Hexagonal ZrNiAuAl from first principles

The starting structure is a calculated one from the Open Quantum Materials Database.

Structure relaxed by r2SCAN in our DFT code. Relaxed separately: PBEsol (our DFT code) and the machine-learned potential SevenNet-0.

Computing times, on virtual CPUs of a shared AMD EPYC server
Method | k-points | One run
r2SCAN (our DFT code) | 10×10×5 | 62 s on 1 CPU
PBEsol (our DFT code) | 10×10×5 | 46 s on 1 CPU
OFR2 (VASP) | 10×10×5 | not given
r2SCAN+rVV10 (our DFT code) | 10×10×5 | 37 s on 1 CPU
HSE06 (our DFT code) | 8×8×4 | 47 s on 6 CPUs
HSEsol (our DFT code) | 8×8×4 | 45 s on 6 CPUs
SevenNet-0 | n/a | under 1 s on 1 CPU
PBEsol+DMFT (w2dynamics) | 10×10×6 | not given
One run is the wall time to compute the 8-atom cell from scratch, at fixed geometry with those k-points, plus any analysis of its bands, orbitals and charges, which differs between methods. DMFT's k-points and times are for primitive cells, which can have fewer atoms, and one run covers its bands and all the iterations of its loop.

The properties listed below are for a state with no moment on Ni. The resistivity is only the part that phonons cause in a perfect, ordered crystal, by the Boltzmann equation with harmonic phonons and no thermal expansion. In tests, half of 74 compounds measured 1.1 to 2 times r2SCAN's value, or 1.2 to 2.1 times PBEsol's, in part from their defects. A quarter measured more, carbides often several times as much, and a few about a third less than was computed. Spin-orbit coupling is left out, and can matter with Au: in tests with Ta, W, Re, Ir and Pt, leaving it out put the resistivity 4 to 36% low. The mean over directions is the inverse of the mean conductivity, and is near a polycrystal's value.

Formation energy (eV/atom): r2SCAN gives −0.631, PBEsol gives −0.628, SevenNet-0 gives −0.592
Volume per atom (Å³): r2SCAN gives 16.43, PBEsol gives 16.17, SevenNet-0 gives 16.89
Resistivity from phonons at 300 K (mean over directions), in μΩ cm: r2SCAN gives 39.1, PBEsol gives 37.9
Bulk modulus (GPa): PBEsol gives 159, SevenNet-0 gives 146

It has no band gap in r2SCAN, and the states at the Fermi level are mainly Zr d and Ni d. It has none in HSE06 or HSEsol either. Dynamical mean-field theory (PBEsol+DMFT in w2dynamics; U = 8.5 eV and J = 0.93 eV on Ni d) describes the paramagnet at 600 K. Such results depend on U and J. The paramagnet is a Fermi liquid. It has a mass enhancement of 1.2 and no large unscreened d moment.

At 0 K, r2SCAN finds no imaginary vibration in a supercell of 256 atoms.

The crystal is hexagonal (P-6m2). Its primitive cell in extended XYZ format, in Å:
8
Lattice="4.254 0 0 -2.127 3.6841 0 0 0 8.3883" pbc="T T T"
Al 2.127 1.228 2.419
Al 2.127 1.228 5.969
Ni 0 0 2.817
Ni 0 0 5.572
Zr 0 0 0
Zr 0 2.456 4.194
Au 0 2.456 1.417
Au 0 2.456 6.972